Relaxed structures: MgSc2Au

In MgSc2Au, one Mg atom in 8 was replaced by Mn or Ag. All runs used one cell of 32 atoms, in which the atoms and the lattice relaxed.

MgSc2Au (P4/mmm), relaxed in r2SCAN:
{"group": "P4/mmm", "cell": {"a": 4.767, "c": 3.581}, "sites": [["Au", "1c", 0.5, 0.5, 0], ["Mg", "1a", 0, 0, 0], ["Sc", "2e", 0, 0.5, 0.5]]}

MgSc2Au (P4/mmm), relaxed in PBEsol:
{"group": "P4/mmm", "cell": {"a": 4.724, "c": 3.557}, "sites": [["Au", "1c", 0.5, 0.5, 0], ["Mg", "1a", 0, 0, 0], ["Sc", "2e", 0, 0.5, 0.5]]}

MgSc2Au (P4/mmm), relaxed in r2SCAN+rVV10:
{"group": "P4/mmm", "cell": {"a": 4.749, "c": 3.571}, "sites": [["Au", "1c", 0.5, 0.5, 0], ["Mg", "1a", 0, 0, 0], ["Sc", "2e", 0, 0.5, 0.5]]}

MgSc2Au (P4/mmm), relaxed in HSE06:
{"group": "P4/mmm", "cell": {"a": 4.781, "c": 3.573}, "sites": [["Au", "1c", 0.5, 0.5, 0], ["Mg", "1a", 0, 0, 0], ["Sc", "2e", 0, 0.5, 0.5]]}

Mn substituting for Mg in MgSc2Au (P4/mmm), 1 in 8, relaxed in r2SCAN:
{"group": "I4/mmm", "cell": {"a": 9.507, "c": 14.123}, "sites": [["Au", "8f", 0.25, 0.25, 0.25], ["Au", "8h", 0.2433, 0.2433, 0.5], ["Mg", "2b", 0, 0, 0.5], ["Mg", "4c", 0, 0.5, 0], ["Mg", "4d", 0, 0.5, 0.25], ["Mg", "4e", 0, 0, 0.2496], ["Mn", "2a", 0, 0, 0], ["Sc", "16n", 0, 0.2391, 0.1168], ["Sc", "16n", 0, 0.2521, 0.3729]]}

Mn substituting for Mg in MgSc2Au (P4/mmm), 1 in 8, relaxed in PBEsol:
{"group": "I4/mmm", "cell": {"a": 9.421, "c": 14.036}, "sites": [["Au", "8f", 0.25, 0.25, 0.25], ["Au", "8h", 0.2416, 0.2416, 0.5], ["Mg", "2b", 0, 0, 0.5], ["Mg", "4c", 0, 0.5, 0], ["Mg", "4d", 0, 0.5, 0.25], ["Mg", "4e", 0, 0, 0.2496], ["Mn", "2a", 0, 0, 0], ["Sc", "16n", 0, 0.2381, 0.1158], ["Sc", "16n", 0, 0.2522, 0.3727]]}

Mn substituting for Mg in MgSc2Au (P4/mmm), 1 in 8, relaxed in r2SCAN+rVV10:
{"group": "I4/mmm", "cell": {"a": 9.47, "c": 14.088}, "sites": [["Au", "8f", 0.25, 0.25, 0.25], ["Au", "8h", 0.2436, 0.2436, 0.5], ["Mg", "2b", 0, 0, 0.5], ["Mg", "4c", 0, 0.5, 0], ["Mg", "4d", 0, 0.5, 0.25], ["Mg", "4e", 0, 0, 0.2496], ["Mn", "2a", 0, 0, 0], ["Sc", "16n", 0, 0.2392, 0.1169], ["Sc", "16n", 0, 0.2521, 0.373]]}

Mn substituting for Mg in MgSc2Au (P4/mmm), 1 in 8, relaxed in HSE06:
{"group": "I4/mmm", "cell": {"a": 9.531, "c": 14.1}, "sites": [["Au", "8f", 0.25, 0.25, 0.25], ["Au", "8h", 0.2467, 0.2467, 0.5], ["Mg", "2b", 0, 0, 0.5], ["Mg", "4c", 0, 0.5, 0], ["Mg", "4d", 0, 0.5, 0.25], ["Mg", "4e", 0, 0, 0.2498], ["Mn", "2a", 0, 0, 0], ["Sc", "16n", 0, 0.2403, 0.1183], ["Sc", "16n", 0, 0.2519, 0.3733]]}

Ag substituting for Mg in MgSc2Au (P4/mmm), 1 in 8, relaxed in r2SCAN:
{"group": "I4/mmm", "cell": {"a": 9.575, "c": 14.157}, "sites": [["Ag", "2a", 0, 0, 0], ["Au", "8f", 0.25, 0.25, 0.25], ["Au", "8h", 0.2408, 0.2408, 0.5], ["Mg", "2b", 0, 0, 0.5], ["Mg", "4c", 0, 0.5, 0], ["Mg", "4d", 0, 0.5, 0.25], ["Mg", "4e", 0, 0, 0.2515], ["Sc", "16n", 0, 0.2461, 0.1218], ["Sc", "16n", 0, 0.2505, 0.3744]]}

Ag substituting for Mg in MgSc2Au (P4/mmm), 1 in 8, relaxed in PBEsol:
{"group": "I4/mmm", "cell": {"a": 9.487, "c": 14.064}, "sites": [["Ag", "2a", 0, 0, 0], ["Au", "8f", 0.25, 0.25, 0.25], ["Au", "8h", 0.2414, 0.2414, 0.5], ["Mg", "2b", 0, 0, 0.5], ["Mg", "4c", 0, 0.5, 0], ["Mg", "4d", 0, 0.5, 0.25], ["Mg", "4e", 0, 0, 0.2513], ["Sc", "16n", 0, 0.2462, 0.1217], ["Sc", "16n", 0, 0.2505, 0.3743]]}

Ag substituting for Mg in MgSc2Au (P4/mmm), 1 in 8, relaxed in r2SCAN+rVV10:
{"group": "I4/mmm", "cell": {"a": 9.538, "c": 14.116}, "sites": [["Ag", "2a", 0, 0, 0], ["Au", "8f", 0.25, 0.25, 0.25], ["Au", "8h", 0.2412, 0.2412, 0.5], ["Mg", "2b", 0, 0, 0.5], ["Mg", "4c", 0, 0.5, 0], ["Mg", "4d", 0, 0.5, 0.25], ["Mg", "4e", 0, 0, 0.2515], ["Sc", "16n", 0, 0.2461, 0.1218], ["Sc", "16n", 0, 0.2506, 0.3744]]}

Ag substituting for Mg in MgSc2Au (P4/mmm), 1 in 8, relaxed in HSE06:
{"group": "I4/mmm", "cell": {"a": 9.615, "c": 14.092}, "sites": [["Ag", "2a", 0, 0, 0], ["Au", "8f", 0.25, 0.25, 0.25], ["Au", "8h", 0.2416, 0.2416, 0.5], ["Mg", "2b", 0, 0, 0.5], ["Mg", "4c", 0, 0.5, 0], ["Mg", "4d", 0, 0.5, 0.25], ["Mg", "4e", 0, 0, 0.2513], ["Sc", "16n", 0, 0.2465, 0.1222], ["Sc", "16n", 0, 0.2501, 0.3747]]}
